Relaxed structures: Ni3Ge

Hydrostatic pressure was applied to Ni3Ge. The atoms and the lattice relaxed at each pressure.

Ni3Ge (Pm-3m), at 4 GPa, relaxed in PBEsol (our DFT code):
{"group": "Pm-3m", "cell": {"a": 3.504}, "sites": [["Ge", "1a", 0, 0, 0], ["Ni", "3c", 0, 0.5, 0.5]]}

Ni3Ge (Pm-3m), at 4 GPa, relaxed in r2SCAN (our DFT code):
{"group": "Pm-3m", "cell": {"a": 3.512}, "sites": [["Ge", "1a", 0, 0, 0], ["Ni", "3c", 0, 0.5, 0.5]]}

Ni3Ge (Pm-3m), at 4 GPa, relaxed in PBE (CP2K):
{"group": "Pm-3m", "cell": {"a": 3.559}, "sites": [["Ge", "1a", 0, 0, 0], ["Ni", "3c", 0, 0.5, 0.5]]}

Ni3Ge (Pm-3m), at 8 GPa, relaxed in PBEsol (our DFT code):
{"group": "Pm-3m", "cell": {"a": 3.486}, "sites": [["Ge", "1a", 0, 0, 0], ["Ni", "3c", 0, 0.5, 0.5]]}

Ni3Ge (Pm-3m), at 8 GPa, relaxed in r2SCAN (our DFT code):
{"group": "Pm-3m", "cell": {"a": 3.493}, "sites": [["Ge", "1a", 0, 0, 0], ["Ni", "3c", 0, 0.5, 0.5]]}

Ni3Ge (Pm-3m), at 8 GPa, relaxed in PBE (CP2K):
{"group": "Pm-3m", "cell": {"a": 3.538}, "sites": [["Ge", "1a", 0, 0, 0], ["Ni", "3c", 0, 0.5, 0.5]]}

Ni3Ge (Pm-3m), at 12 GPa, relaxed in PBEsol (our DFT code):
{"group": "Pm-3m", "cell": {"a": 3.468}, "sites": [["Ge", "1a", 0, 0, 0], ["Ni", "3c", 0, 0.5, 0.5]]}

Ni3Ge (Pm-3m), at 12 GPa, relaxed in PBE (Quantum ESPRESSO):
{"group": "Pm-3m", "cell": {"a": 3.512}, "sites": [["Ge", "1a", 0, 0, 0], ["Ni", "3c", 0, 0.5, 0.5]]}

Ni3Ge (Pm-3m), at 12 GPa, relaxed in r2SCAN (our DFT code):
{"group": "Pm-3m", "cell": {"a": 3.475}, "sites": [["Ge", "1a", 0, 0, 0], ["Ni", "3c", 0, 0.5, 0.5]]}
